Relaxed structures: WMoO6

A uniaxial stress strained WMoO6 along [001]. Positive strain is tensile. Indices refer to the conventional cell of the ordered crystal (P21/m). On the tetragonal axes of the simpler crystal in which Mo and W aren't told apart, [001] is of the type <101>. The atoms and the rest of the lattice relaxed, so that the only stress is the imposed one.

WMoO6 (P21/m), unstable to distortion according to a learned potential, relaxed in PBE (VASP):
{"group": "P2_1/m", "cell": {"a": 6.707, "b": 5.33, "c": 6.707, "beta": 105.19}, "sites": [["Mo", "2e", 0.0857, 0.25, 0.3372], ["O", "2b", 0.5, 0, 0], ["O", "2c", 0, 0, 0.5], ["O", "2e", 0.1274, 0.75, 0.8732], ["O", "2e", 0.3758, 0.25, 0.6215], ["O", "4f", 0.2459, 0.0003, 0.2473], ["W", "2e", 0.411, 0.75, 0.1624]]}

WMoO6 (P21/m), -3% uniaxial strain along [001], relaxed in PBE (VASP):
{"group": "P2_1/m", "cell": {"a": 6.503, "b": 5.374, "c": 6.766, "beta": 105.24}, "sites": [["Mo", "2e", 0.3368, 0.75, 0.0874], ["O", "2b", 0.5, 0, 0], ["O", "2c", 0, 0, 0.5], ["O", "2e", 0.1221, 0.75, 0.8733], ["O", "2e", 0.3837, 0.25, 0.6228], ["O", "4f", 0.2471, 0.5004, 0.2458], ["W", "2e", 0.1627, 0.25, 0.4091]]}

WMoO6 (P21/m), -1.5% uniaxial strain along [001], relaxed in PBE (VASP):
{"group": "P2_1/m", "cell": {"a": 6.604, "b": 5.352, "c": 6.734, "beta": 105.29}, "sites": [["Mo", "2e", 0.3371, 0.75, 0.0867], ["O", "2b", 0.5, 0, 0], ["O", "2c", 0, 0, 0.5], ["O", "2e", 0.1242, 0.75, 0.8728], ["O", "2e", 0.3812, 0.25, 0.6237], ["O", "4f", 0.2473, 0.5004, 0.2459], ["W", "2e", 0.1625, 0.25, 0.41]]}

WMoO6 (P21/m), +1.5% uniaxial strain along [001], relaxed in PBE (VASP):
{"group": "P2_1/m", "cell": {"a": 6.682, "b": 5.31, "c": 6.805, "beta": 104.97}, "sites": [["Mo", "2e", 0.0846, 0.25, 0.3371], ["O", "2b", 0.5, 0, 0], ["O", "2c", 0, 0, 0.5], ["O", "2e", 0.1276, 0.75, 0.8702], ["O", "2e", 0.3754, 0.25, 0.6246], ["O", "4f", 0.246, 0.0003, 0.2474], ["W", "2e", 0.4121, 0.75, 0.1626]]}

WMoO6 (P21/m), +3% uniaxial strain along [001], relaxed in PBE (VASP):
{"group": "P2_1/m", "cell": {"a": 6.663, "b": 5.29, "c": 6.906, "beta": 104.49}, "sites": [["Mo", "2e", 0.0831, 0.25, 0.3368], ["O", "2b", 0.5, 0, 0], ["O", "2c", 0, 0, 0.5], ["O", "2e", 0.1273, 0.75, 0.8665], ["O", "2e", 0.3752, 0.25, 0.6285], ["O", "4f", 0.2462, 0.0003, 0.2475], ["W", "2e", 0.4136, 0.75, 0.163]]}

WMoO6 (P21/m), +3% uniaxial strain along [001], other dimensions held, relaxed in PBE (VASP):
{"group": "P2_1/m", "cell": {"a": 6.72, "b": 5.33, "c": 6.908, "beta": 105.63}, "sites": [["Mo", "2e", 0.0869, 0.25, 0.3396], ["O", "2b", 0.5, 0, 0], ["O", "2c", 0, 0, 0.5], ["O", "2e", 0.1251, 0.75, 0.8667], ["O", "2e", 0.3767, 0.25, 0.6286], ["O", "4f", 0.2466, 0.0002, 0.2476], ["W", "2e", 0.4104, 0.75, 0.1602]]}
